Relaxed structures: CdHgC4N4S4

In CdHgC4N4S4, every Cd atom was replaced by Mg or Ca. Each began in the structure of CdHgC4N4S4, and the atoms and the lattice relaxed within its symmetry.

CdHgC4N4S4 (I-4), relaxed in OFR2 (VASP):
{"group": "I-4", "cell": {"a": 11.522, "c": 4.018}, "sites": [["C", "8g", 0.089, 0.2607, 0.1468], ["Cd", "2d", 0, 0.5, 0.75], ["Hg", "2a", 0, 0, 0], ["N", "8g", 0.0537, 0.3486, 0.0328], ["S", "8g", 0.139, 0.1408, 0.312]]}

MgHgC4N4S4 (I-4), relaxed in OFR2 (VASP) (doubtful: it relaxed to a cell whose proportions differ from the given one's by over 8%):
{"group": "I-4", "cell": {"a": 11.32, "c": 4.076}, "sites": [["C", "8g", 0.0849, 0.2681, 0.1318], ["Hg", "2a", 0, 0, 0], ["Mg", "2d", 0, 0.5, 0.75], ["N", "8g", 0.051, 0.356, 0.0056], ["S", "8g", 0.1344, 0.1484, 0.3105]]}

CaHgC4N4S4 (I-4), unstable to distortion according to a learned potential, relaxed in OFR2 (VASP):
{"group": "I-4", "cell": {"a": 11.71, "c": 3.802}, "sites": [["C", "8g", 0.0951, 0.254, 0.1855], ["Ca", "2d", 0, 0.5, 0.75], ["Hg", "2a", 0, 0, 0], ["N", "8g", 0.0576, 0.3436, 0.0946], ["S", "8g", 0.132, 0.8518, 0.6838]]}

MgHgC4N4S4 (I-4), held on the lattice of CdHgC4N4S4, relaxed in r2SCAN (our DFT code) (doubtful: two programs disagree under PBEsol):
{"group": "I-4", "cell": {"a": 11.626, "c": 4.24}, "sites": [["C", "8g", 0.0738, 0.271, 0.1179], ["Hg", "2a", 0, 0, 0], ["Mg", "2d", 0, 0.5, 0.75], ["N", "8g", 0.0437, 0.3558, 0.9957], ["S", "8g", 0.12, 0.1552, 0.2975]]}

MgHgC4N4S4 (I-4), held on the lattice of CdHgC4N4S4, relaxed in PBEsol (our DFT code) (doubtful: two programs disagree under PBEsol):
{"group": "I-4", "cell": {"a": 11.521, "c": 4.51}, "sites": [["C", "8g", 0.0651, 0.2704, 0.1166], ["Hg", "2a", 0, 0, 0], ["Mg", "2d", 0, 0.5, 0.75], ["N", "8g", 0.0384, 0.3554, 0.9901], ["S", "8g", 0.1064, 0.1553, 0.3033]]}

MgHgC4N4S4 (I-4), held on the lattice of CdHgC4N4S4, relaxed in r2SCAN+SOC (our DFT code):
{"group": "I-4", "cell": {"a": 11.612, "c": 4.256}, "sites": [["C", "8g", 0.0734, 0.2707, 0.1171], ["Hg", "2a", 0, 0, 0], ["Mg", "2d", 0, 0.5, 0.75], ["N", "8g", 0.0435, 0.3556, 0.9951], ["S", "8g", 0.1192, 0.1547, 0.2966]]}

MgHgC4N4S4 (I-4), held on the lattice of CdHgC4N4S4, relaxed in OFR2 (VASP):
{"group": "I-4", "cell": {"a": 11.524, "c": 4.016}, "sites": [["C", "8g", 0.081, 0.2686, 0.1282], ["Hg", "2a", 0, 0, 0], ["Mg", "2d", 0, 0.5, 0.75], ["N", "8g", 0.048, 0.3559, 0.0042], ["S", "8g", 0.1301, 0.1506, 0.3069]]}

MgHgC4N4S4 (I-4), held on the lattice of CdHgC4N4S4, relaxed in LDA (SIESTA) (doubtful: it relaxed to a cell whose proportions differ from the given one's by over 8%):
{"group": "I-4", "cell": {"a": 11.235, "c": 3.668}, "sites": [["C", "8g", 0.0908, 0.2634, 0.1565], ["Hg", "2a", 0, 0, 0], ["Mg", "2d", 0, 0.5, 0.75], ["N", "8g", 0.0526, 0.3535, 0.0273], ["S", "8g", 0.1402, 0.8549, 0.6667]]}
